Relaxed structures from a DFT study of Pb on C's site in C (Fd-3m)

They can include metastable forms and reference structures, such as a clean host or a free molecule. Learned potentials proposed many of the starting structures, and made any amorphous part.

A periodic cell (C127Pb), relaxed in DD-RSH-CAM:
128
Lattice="7.1195 -7.1195 0 7.1195 0 7.1195 0 -7.1195 7.1195" pbc="T T T"
C 4.863 -3.972 1.325
C 3.149 -2.258 1.326
C 6.461 -5.575 1.544
C 1.551 -0.664 1.553
C 3.993 -4.891 2.227
C 2.228 -3.127 2.228
C 7.591 -8.511 2.28
C 5.728 -6.649 2.278
C 6.678 -7.562 3.128
C 4.863 -5.792 3.146
C 8.453 -5.788 3.128
C 3.114 -4.007 3.11
C 6.683 -3.972 3.146
C 1.33 -2.259 3.146
C 4.899 -2.223 3.11
C 3.149 -0.439 3.146
C 7.569 -10.235 4.003
C 5.784 -8.455 4.007
C 9.348 -8.459 4.014
C 4.004 -6.671 4.002
C 7.563 -6.675 4.014
C 2.229 -4.89 3.99
C 5.78 -4.891 4.013
C 4.004 -3.115 4.002
C 6.677 -9.344 4.893
C 4.897 -7.564 4.893
C 8.457 -7.566 4.898
C 3.15 -5.791 4.859
C 6.674 -5.784 4.898
C 10.235 -5.786 4.893
C 1.33 -3.972 4.859
C 4.899 -4.007 4.894
C 8.455 -4.006 4.894
C 6.683 -2.258 4.859
C 3.114 -2.223 4.895
C 4.863 -0.438 4.859
C 7.591 -11.958 5.725
C 2.281 -6.645 5.725
C 5.784 -10.231 5.782
C 9.348 -10.223 5.777
C 4.008 -8.454 5.783
C 7.564 -8.453 5.785
C 11.112 -8.459 5.778
C 5.786 -6.675 5.785
C 9.341 -6.674 5.785
C 4.016 -4.89 5.777
C 7.564 -4.897 5.785
C 5.779 -3.126 5.778
C 1.551 -5.566 6.452
C 6.46 -0.656 6.46
C 6.678 -11.11 6.674
C 4.897 -9.344 6.673
C 8.457 -9.339 6.671
C 3.131 -7.562 6.675
C 6.676 -7.564 6.673
C 10.23 -7.566 6.671
C 4.901 -5.783 6.671
C 8.455 -5.785 6.673
C 12 -5.787 6.675
C 3.15 -3.972 6.678
C 6.674 -4.01 6.671
C 10.235 -4.006 6.673
C 4.863 -2.258 6.68
C 8.453 -2.24 6.675
C 9.401 -11.957 7.532
C 12.847 -8.51 7.536
Pb 7.569 -13.794 7.561
C 5.727 -11.959 7.588
C 4.004 -10.235 7.566
C 7.564 -10.223 7.562
C 11.123 -10.234 7.558
C 2.281 -8.512 7.592
C 5.786 -8.453 7.562
C 9.342 -8.453 7.562
C 4.016 -6.675 7.562
C 7.564 -6.675 7.562
C 11.112 -6.675 7.562
C 5.786 -4.897 7.562
C 9.341 -4.897 7.562
C 7.564 -3.126 7.562
C 8.453 -11.11 8.449
C 12 -7.563 8.45
C 3.131 -5.788 8.449
C 6.678 -2.24 8.45
C 6.674 -9.339 8.453
C 10.235 -9.344 8.451
C 4.901 -7.566 8.454
C 8.455 -7.564 8.452
C 6.676 -5.785 8.451
C 10.23 -5.783 8.454
C 4.897 -4.006 8.451
C 8.457 -4.01 8.454
C 11.127 -12.015 9.342
C 5.779 -10.224 9.346
C 9.343 -10.231 9.341
C 12.904 -10.238 9.342
C 4.016 -8.459 9.347
C 7.564 -8.453 9.34
C 11.119 -8.455 9.342
C 5.786 -6.675 9.34
C 9.342 -6.675 9.34
C 7.564 -4.897 9.34
C 9.4 -13.824 9.4
C 7.535 -11.958 9.399
C 10.235 -11.126 10.231
C 8.455 -9.344 10.231
C 12.016 -9.344 10.231
C 6.674 -7.566 10.226
C 10.235 -7.564 10.231
C 4.897 -5.786 10.231
C 8.457 -5.783 10.226
C 6.677 -4.006 10.231
C 11.123 -13.799 11.123
C 9.343 -12.015 11.126
C 12.904 -12.014 11.118
C 7.561 -10.234 11.122
C 11.123 -10.235 11.122
C 5.779 -8.459 11.111
C 9.344 -8.454 11.118
C 7.564 -6.675 11.11
C 12.016 -11.125 12.013
C 10.235 -9.344 12.013
C 8.453 -7.562 11.997
C 6.678 -5.787 11.997
C 12.847 -13.82 12.846
C 7.535 -8.511 12.845
C 11.119 -12.015 12.902
C 9.343 -10.238 12.903

A periodic cell (C127Pb, charge +4), relaxed in DD-RSH-CAM:
128
Lattice="7.1195 -7.1195 0 7.1195 0 7.1195 0 -7.1195 7.1195" pbc="T T T"
C 4.856 -3.964 1.362
C 3.146 -2.262 1.353
C 6.423 -5.539 1.583
C 1.538 -0.698 1.593
C 3.995 -4.891 2.229
C 2.228 -3.131 2.23
C 7.583 -8.524 2.296
C 5.756 -6.671 2.264
C 6.681 -7.568 3.146
C 8.453 -5.791 3.143
C 3.111 -4.004 3.115
C 4.89 -2.222 3.113
C 4.857 -5.76 3.156
C 6.643 -3.965 3.155
C 1.339 -2.271 3.163
C 3.149 -0.459 3.156
C 7.56 -10.234 4.005
C 5.78 -8.457 4.013
C 9.348 -8.46 4.022
C 4.009 -6.683 4.001
C 7.564 -6.676 4.023
C 2.228 -4.888 3.987
C 5.782 -4.891 4.022
C 4.007 -3.115 4.005
C 1.34 -3.958 4.847
C 6.675 -9.341 4.898
C 4.896 -7.563 4.899
C 8.455 -7.566 4.908
C 3.149 -5.769 4.853
C 6.674 -5.785 4.907
C 10.234 -5.786 4.9
C 4.89 -4.007 4.897
C 8.455 -4.009 4.899
C 6.643 -2.264 4.854
C 3.111 -2.225 4.895
C 4.857 -0.469 4.854
C 7.583 -11.944 5.714
C 2.273 -6.656 5.726
C 5.781 -10.227 5.781
C 9.347 -10.217 5.779
C 4.005 -8.455 5.783
C 7.562 -8.451 5.789
C 11.114 -8.458 5.781
C 5.785 -6.675 5.789
C 9.344 -6.674 5.789
C 4.017 -4.891 5.78
C 7.565 -4.897 5.788
C 5.782 -3.131 5.781
C 1.538 -5.531 6.416
C 6.424 -0.69 6.427
C 4.856 -2.265 6.647
C 6.682 -11.096 6.67
C 4.896 -9.34 6.675
C 8.455 -9.333 6.673
C 3.127 -7.558 6.679
C 6.674 -7.562 6.677
C 10.226 -7.565 6.675
C 4.899 -5.784 6.675
C 8.453 -5.787 6.677
C 11.994 -5.789 6.679
C 3.147 -3.967 6.656
C 6.674 -4.015 6.676
C 10.233 -4.009 6.676
C 8.453 -2.25 6.681
Pb 7.605 -13.795 7.565
C 5.759 -11.979 7.565
C 9.389 -11.959 7.551
C 4.01 -10.238 7.553
C 7.564 -10.217 7.563
C 11.129 -10.23 7.576
C 2.271 -8.51 7.578
C 5.785 -8.451 7.564
C 9.344 -8.451 7.565
C 12.878 -8.488 7.565
C 4.013 -6.674 7.564
C 7.564 -6.674 7.564
C 11.115 -6.674 7.564
C 5.785 -4.898 7.566
C 9.344 -4.898 7.564
C 7.564 -3.131 7.566
C 8.453 -11.098 8.448
C 6.674 -9.333 8.453
C 10.233 -9.34 8.453
C 4.899 -7.564 8.454
C 8.453 -7.562 8.452
C 11.994 -7.559 8.45
C 3.127 -5.791 8.45
C 6.674 -5.786 8.452
C 10.226 -5.784 8.454
C 4.896 -4.009 8.454
C 8.455 -4.016 8.456
C 6.682 -2.253 8.459
C 11.125 -12.013 9.346
C 5.782 -10.218 9.348
C 9.348 -10.228 9.347
C 12.9 -10.241 9.348
C 4.017 -8.458 9.349
C 7.565 -8.451 9.341
C 11.122 -8.456 9.347
C 5.785 -6.673 9.34
C 9.344 -6.675 9.34
C 7.562 -4.898 9.34
C 9.393 -13.812 9.404
C 7.569 -11.975 9.384
C 10.233 -11.125 10.234
C 8.455 -9.34 10.23
C 12.014 -9.345 10.235
C 6.674 -7.563 10.222
C 10.233 -7.562 10.229
C 4.896 -5.786 10.23
C 8.455 -5.782 10.221
C 6.675 -4.007 10.231
C 11.129 -13.785 11.128
C 9.348 -12.012 11.131
C 12.9 -12.011 11.116
C 7.586 -10.234 11.124
C 11.123 -10.234 11.124
C 5.782 -8.458 11.107
C 9.348 -8.456 11.117
C 7.564 -6.672 11.106
C 12.014 -11.123 12.013
C 10.233 -9.343 12.015
C 8.453 -7.557 11.986
C 6.681 -5.781 11.983
C 12.875 -13.797 12.865
C 11.122 -12.012 12.901
C 9.348 -10.24 12.902
C 7.569 -8.492 12.864

A periodic cell (C127Pb, charge +3, net moment 1 μB), relaxed in DD-RSH-CAM:
128
Lattice="7.1195 -7.1195 0 7.1195 0 7.1195 0 -7.1195 7.1195" pbc="T T T"
C 4.86 -3.966 1.342
C 3.153 -2.26 1.345
C 6.441 -5.546 1.571
C 1.58 -0.686 1.576
C 3.991 -4.89 2.225
C 2.229 -3.127 2.226
C 7.579 -8.502 2.272
C 5.735 -6.662 2.275
C 6.681 -7.56 3.133
C 4.86 -5.774 3.149
C 8.454 -5.786 3.134
C 3.116 -4.004 3.11
C 6.664 -3.966 3.148
C 1.344 -2.261 3.149
C 4.898 -2.223 3.11
C 3.153 -0.456 3.147
C 7.564 -10.233 4.001
C 5.784 -8.456 4.006
C 9.348 -8.457 4.015
C 4.005 -6.679 4.002
C 7.565 -6.673 4.016
C 2.228 -4.889 3.987
C 5.782 -4.891 4.017
C 4.006 -3.113 4.001
C 6.679 -9.34 4.893
C 4.9 -7.562 4.894
C 8.457 -7.563 4.9
C 3.153 -5.77 4.855
C 6.677 -5.783 4.9
C 10.234 -5.784 4.894
C 1.345 -3.966 4.853
C 4.898 -4.004 4.891
C 8.457 -4.006 4.894
C 6.663 -2.261 4.853
C 3.116 -2.223 4.891
C 4.859 -0.453 4.853
C 7.579 -11.963 5.73
C 2.276 -6.665 5.731
C 5.784 -10.228 5.778
C 9.348 -10.219 5.776
C 4.011 -8.455 5.778
C 7.565 -8.451 5.783
C 11.11 -8.457 5.777
C 5.788 -6.674 5.784
C 9.343 -6.672 5.784
C 4.021 -4.89 5.777
C 7.567 -4.896 5.784
C 5.782 -3.129 5.778
C 1.581 -5.54 6.426
C 6.44 -0.682 6.43
C 6.681 -11.102 6.673
C 4.9 -9.34 6.671
C 8.457 -9.334 6.671
C 3.139 -7.56 6.674
C 6.679 -7.562 6.672
C 10.228 -7.563 6.671
C 4.906 -5.783 6.671
C 8.456 -5.785 6.673
C 11.995 -5.786 6.673
C 3.153 -3.966 6.656
C 6.677 -4.012 6.671
C 10.234 -4.006 6.671
C 4.859 -2.261 6.659
C 8.454 -2.246 6.673
Pb 7.565 -13.791 7.562
C 5.735 -11.96 7.57
C 9.396 -11.964 7.553
C 4.005 -10.232 7.554
C 7.566 -10.219 7.56
C 11.124 -10.233 7.568
C 2.276 -8.501 7.568
C 5.788 -8.451 7.56
C 9.343 -8.45 7.561
C 12.854 -8.506 7.551
C 4.021 -6.673 7.561
C 7.566 -6.673 7.561
C 11.113 -6.673 7.561
C 5.788 -4.896 7.562
C 9.343 -4.896 7.56
C 7.566 -3.127 7.561
C 8.454 -11.1 8.448
C 8.456 -7.561 8.449
C 11.995 -7.56 8.448
C 3.139 -5.786 8.448
C 6.679 -5.784 8.449
C 6.681 -2.244 8.448
C 6.677 -9.334 8.451
C 10.234 -9.34 8.45
C 4.906 -7.563 8.451
C 10.228 -5.783 8.451
C 4.9 -4.006 8.45
C 8.457 -4.012 8.451
C 11.131 -12.01 9.343
C 5.782 -10.217 9.343
C 9.349 -10.227 9.343
C 12.904 -10.238 9.344
C 4.021 -8.456 9.344
C 7.567 -8.45 9.337
C 11.121 -8.455 9.343
C 5.788 -6.672 9.338
C 9.343 -6.674 9.338
C 7.565 -4.895 9.338
C 9.395 -13.8 9.39
C 7.558 -11.959 9.395
C 10.237 -11.123 10.23
C 8.457 -9.34 10.227
C 12.017 -9.343 10.231
C 6.677 -7.563 10.221
C 10.234 -7.562 10.228
C 4.9 -5.784 10.227
C 8.457 -5.783 10.221
C 6.679 -4.006 10.228
C 11.124 -13.786 11.12
C 9.348 -12.011 11.126
C 12.904 -12.01 11.115
C 7.576 -10.233 11.12
C 11.126 -10.233 11.12
C 5.782 -8.456 11.104
C 9.348 -8.455 11.115
C 7.566 -6.673 11.106
C 12.017 -11.123 12.01
C 10.237 -9.343 12.011
C 8.454 -7.56 11.987
C 6.681 -5.786 11.988
C 12.854 -13.804 12.846
C 7.558 -8.507 12.846
C 11.121 -12.01 12.898
C 9.348 -10.238 12.898

A periodic cell (C127Pb, charge +2, net moment 2 μB), relaxed in DD-RSH-CAM:
128
Lattice="7.1195 -7.1195 0 7.1195 0 7.1195 0 -7.1195 7.1195" pbc="T T T"
C 4.863 -3.97 1.339
C 3.15 -2.261 1.34
C 6.432 -5.554 1.567
C 1.539 -0.686 1.577
C 3.993 -4.893 2.225
C 2.228 -3.131 2.229
C 7.586 -8.524 2.294
C 5.739 -6.667 2.272
C 6.681 -7.569 3.136
C 4.863 -5.779 3.148
C 8.455 -5.792 3.134
C 3.116 -4.006 3.111
C 6.666 -3.972 3.147
C 4.897 -2.224 3.111
C 1.337 -2.267 3.155
C 3.151 -0.451 3.15
C 7.564 -10.234 4.002
C 5.781 -8.457 4.01
C 9.348 -8.461 4.019
C 4.006 -6.677 4
C 7.564 -6.677 4.018
C 2.229 -4.889 3.986
C 5.781 -4.893 4.017
C 4.006 -3.115 4.002
C 1.337 -3.963 4.849
C 6.677 -9.343 4.895
C 4.896 -7.564 4.896
C 8.457 -7.566 4.902
C 3.151 -5.779 4.854
C 6.675 -5.786 4.901
C 10.234 -5.786 4.895
C 4.897 -4.006 4.894
C 8.456 -4.008 4.896
C 6.666 -2.258 4.858
C 3.116 -2.224 4.894
C 4.863 -0.451 4.857
C 7.586 -11.945 5.711
C 2.277 -6.649 5.721
C 5.781 -10.228 5.78
C 9.348 -10.218 5.776
C 4.005 -8.454 5.783
C 7.563 -8.452 5.785
C 11.113 -8.457 5.779
C 5.785 -6.676 5.786
C 9.342 -6.674 5.786
C 4.018 -4.891 5.777
C 7.565 -4.898 5.786
C 5.782 -3.129 5.78
C 1.539 -5.544 6.428
C 6.432 -0.676 6.438
C 6.681 -11.103 6.668
C 4.896 -9.341 6.673
C 8.457 -9.336 6.671
C 3.127 -7.559 6.677
C 6.676 -7.564 6.674
C 10.229 -7.565 6.672
C 4.901 -5.784 6.672
C 8.455 -5.786 6.674
C 11.996 -5.787 6.674
C 3.15 -3.969 6.665
C 6.675 -4.013 6.673
C 10.234 -4.008 6.673
C 4.863 -2.26 6.665
C 8.455 -2.245 6.68
C 9.396 -11.956 7.538
Pb 7.589 -13.795 7.562
C 5.74 -11.967 7.569
C 4.006 -10.237 7.559
C 7.564 -10.221 7.56
C 11.126 -10.232 7.566
C 2.276 -8.513 7.586
C 5.785 -8.452 7.561
C 9.342 -8.452 7.563
C 12.859 -8.502 7.556
C 4.013 -6.675 7.562
C 7.563 -6.675 7.562
C 11.113 -6.675 7.562
C 5.785 -4.898 7.563
C 9.342 -4.898 7.562
C 7.564 -3.129 7.564
C 8.455 -11.105 8.445
C 3.127 -5.79 8.448
C 6.675 -9.337 8.451
C 10.234 -9.342 8.451
C 4.901 -7.565 8.452
C 8.455 -7.563 8.45
C 11.996 -7.562 8.45
C 6.676 -5.786 8.451
C 10.229 -5.784 8.452
C 4.896 -4.008 8.452
C 8.457 -4.014 8.454
C 6.681 -2.247 8.457
C 11.124 -12.015 9.342
C 5.782 -10.221 9.344
C 9.345 -10.23 9.342
C 12.901 -10.241 9.345
C 4.018 -8.459 9.347
C 7.565 -8.452 9.339
C 11.119 -8.457 9.344
C 5.785 -6.674 9.339
C 9.342 -6.675 9.339
C 7.562 -4.898 9.339
C 9.397 -13.82 9.403
C 7.557 -11.969 9.389
C 10.234 -11.126 10.231
C 8.456 -9.342 10.228
C 12.015 -9.345 10.233
C 6.675 -7.564 10.223
C 10.234 -7.563 10.229
C 4.896 -5.786 10.229
C 8.457 -5.783 10.222
C 6.677 -4.007 10.23
C 11.126 -13.792 11.124
C 9.345 -12.014 11.127
C 12.9 -12.012 11.115
C 7.574 -10.235 11.122
C 11.122 -10.235 11.122
C 5.781 -8.457 11.108
C 9.345 -8.455 11.117
C 7.564 -6.673 11.107
C 12.015 -11.124 12.011
C 10.234 -9.343 12.013
C 8.455 -7.557 11.991
C 6.681 -5.781 11.988
C 12.858 -13.802 12.852
C 11.119 -12.012 12.9
C 9.345 -10.239 12.901
C 7.557 -8.5 12.855
